Computed properties of In5P2As3 (Imm2)

The starting structure is that of InAs (F-43m), with 2/5 of the As replaced by P in one ordered arrangement.

Method
We optimised the atoms and lattice with plane-wave PBE, keeping the symmetry. We then ran the hybrid PBEsol0 on the result. For comparison we relaxed it with the machine-learned potential PET-MAD-S 1.6 and r2SCAN.

Computing times, on virtual CPUs of a shared Intel Xeon (Granite Rapids) server
Method | k-points | One run
PBE | 6×6×6 | 4.7 min on 1 CPU
r2SCAN | 6×6×6 | 2.5 min on 2 CPUs
PBEsol0 | 4×4×4 | 6.5 min on 4 CPUs
PET-MAD-S 1.6 | n/a | under 1 s on 1 CPU
One run is the wall time to compute the 10-atom cell from scratch, at fixed geometry with those k-points, plus any analysis of its bands, orbitals and charges, which differs between methods.

The formation energy's elemental references include orthorhombic P.

Properties
Property | Method and value
Band gap (eV) | PBE gives 0.00, PBEsol0 gives 0.93, r2SCAN gives 0.39
Formation energy (eV/atom) | PBE gives −0.237, PET-MAD-S 1.6 gives −0.375, r2SCAN gives −0.382
Volume per atom (Å³) | PBE gives 28.29, PET-MAD-S 1.6 gives 27.29, r2SCAN gives 27.36
Bulk modulus (GPa) | PBE gives 52, PET-MAD-S 1.6 gives 59
Harmonic-mean electron mass (m_e) | r2SCAN gives 0.031
Harmonic-mean hole mass (m_e) | r2SCAN gives 0.08

It has no band gap in PBE.

Experiment
The measured band gap is 0.794 eV at 77 K (Liu et al., 2014; on samples of about this composition whose sites are disordered), while PBEsol0 gives 0.93 eV.

Stability
At 0 K, PBE finds no imaginary vibration at the zone centre.

Structure
data_In5P2As3
_symmetry_space_group_name_H-M 'Imm2'
_symmetry_Int_Tables_number 44
_cell_length_a 4.311
_cell_length_b 21.562
_cell_length_c 6.088
_cell_angle_alpha 90
_cell_angle_beta 90
_cell_angle_gamma 90
loop_
_atom_site_label
_atom_site_fract_x
_atom_site_fract_y
_atom_site_fract_z
P1 0 0.2016 0
As1 0 0.3971 0.9996
As2 0 0 0.0002
In1 0 0.1031 0.7565
In2 0.5 0 0.2564
In3 0 0.2969 0.7406